WMo2S3Se3 (Cm)

The starting structure is that of MoS2 (R3m), with 1/2 of the S replaced by Se and 1/3 of the Mo replaced by W in one ordered arrangement.

The geometry is from PBE+D3(BJ) (GPAW, 500 eV cutoff) under symmetry constraints. Single-point runs followed with GLLB-SC (GPAW).

Computing times, on virtual CPUs of a shared server
Method | k-points | One run
PBE+D3(BJ) (GPAW) | 8×8×8 | 5.9 min on 8 CPUs
GLLB-SC (GPAW) | 8×8×8 | 5.6 min on 6 CPUs
One run is the wall time to compute the 9-atom cell from scratch, at fixed geometry with those k-points, plus any analysis of its bands, orbitals and charges, which differs between methods.

Spin-orbit coupling is left out of the properties listed below, though the crystal holds W. The formation energy's elemental references include the S8 molecule.

The crystal is monoclinic (Cm). Its primitive cell in POSCAR format:
WMo2S3Se3
1.0
0 -3.2165 0
-6.2763 1.6082 -0.0315
-1.1531 1.6082 -8.274
S Se Mo W
3 3 2 1
Direct
0.227 0.2555 0.1985
0.0011 0.7528 0.2493
0.8866 0.2464 0.5268
0.6527 0.7241 0.5812
0.566 0.2742 0.8578
0.3274 0.7335 0.9213
0.0049 0.0055 0.0043
0.3316 0.9994 0.6638
0.6668 0.0026 0.3311

Mo has 2 S at 2.40 to 2.41 and 4 Se at 2.51 to 2.53 Å; W has 5 S at 2.39 to 2.41 and 1 Se at 2.53 Å.

Band gap (eV): PBE+D3(BJ) gives 0.75, GLLB-SC gives 1.20
Formation energy (eV/atom): PBE+D3(BJ) gives −0.826
Volume per atom (Å³): PBE+D3(BJ) gives 18.55
Harmonic-mean hole mass (m_e): PBE+D3(BJ) gives 0.77

In PBE+D3(BJ) the gap is indirect; the valence edge is mainly Mo d and W d; the conduction edge is mainly Mo d.